Relaxed structures: InGaSeTe

In a sheet of InGaSeTe, a fraction x of the Ga atoms was replaced by Al. Every composition used one cell of 16 atoms with 4 of these sites, and the atoms and the in-plane lattice relaxed.

A sheet of In4AlGa3Se4Te4, relaxed in PBE (GPAW):
16
Lattice="8.1699 0 0 -4.085 7.0754 0 0 0 18.226" pbc="T T F"
Se 2.035 1.175 6.495
Se 6.135 1.175 6.495
Se 0 4.717 6.495
Se 4.085 4.726 6.495
Al 0 0 7.434
Ga -2.028 3.546 7.589
Ga 2.028 3.546 7.589
Ga 0 7.058 7.589
In 0 0 10.106
In 4.085 0.017 10.234
In 2.058 3.529 10.234
In 6.112 3.529 10.234
Te 2.012 1.162 11.73
Te 6.158 1.162 11.73
Te 0 4.717 11.729
Te 4.085 4.752 11.73

A sheet of In2AlGaSe2Te2, relaxed in PBE (GPAW):
16
Lattice="8.1497 0 0 -4.0749 7.0707 0 0 0 18.2022" pbc="T T F"
Se 2.037 1.169 6.484
Se 6.112 1.169 6.484
Se 0 4.723 6.485
Se 4.075 4.723 6.485
Al 0 7.057 7.449
Al 4.075 7.057 7.449
Ga -2.037 3.559 7.614
Ga 2.037 3.559 7.614
In 0 0.015 10.12
In 4.075 0.015 10.12
In 2.037 3.513 10.264
In 6.112 3.513 10.264
Te 2.037 1.137 11.724
Te 6.112 1.137 11.724
Te 0 4.752 11.724
Te 4.075 4.752 11.724

A sheet of In4Al3GaSe4Te4, relaxed in PBE (GPAW):
16
Lattice="8.1408 0 0 -4.0704 7.0502 0 0 0 18.1784" pbc="T T F"
Se 2.035 1.165 6.474
Se 6.106 1.175 6.47
Se -0.009 4.705 6.474
Se 4.079 4.705 6.474
Al -2.035 3.543 7.469
Al -4.055 7.041 7.469
Al -0.016 7.041 7.469
Ga 2.035 3.525 7.646
In 4.089 0.011 10.14
In 8.122 0.011 10.14
In 6.106 3.503 10.14
In 2.035 3.525 10.305
Te 2.035 1.129 11.718
Te 6.106 1.175 11.719
Te -0.04 4.723 11.718
Te 4.11 4.723 11.718

A sheet of InAlSeTe, relaxed in PBE (GPAW):
16
Lattice="8.1178 0 0 -4.0589 7.0302 0 0 0 18.1545" pbc="T T F"
Se 2.029 1.172 6.459
Se 6.088 1.172 6.459
Se 0 4.687 6.459
Se 4.059 4.687 6.459
Al 0 0 7.497
Al 4.059 0 7.497
Al -2.029 3.515 7.497
Al 2.029 3.515 7.497
In 0 0 10.169
In 4.059 0 10.169
In -2.029 3.515 10.169
In 2.029 3.515 10.169
Te 2.029 1.172 11.715
Te 6.088 1.172 11.715
Te 0 4.687 11.715
Te 4.059 4.687 11.715
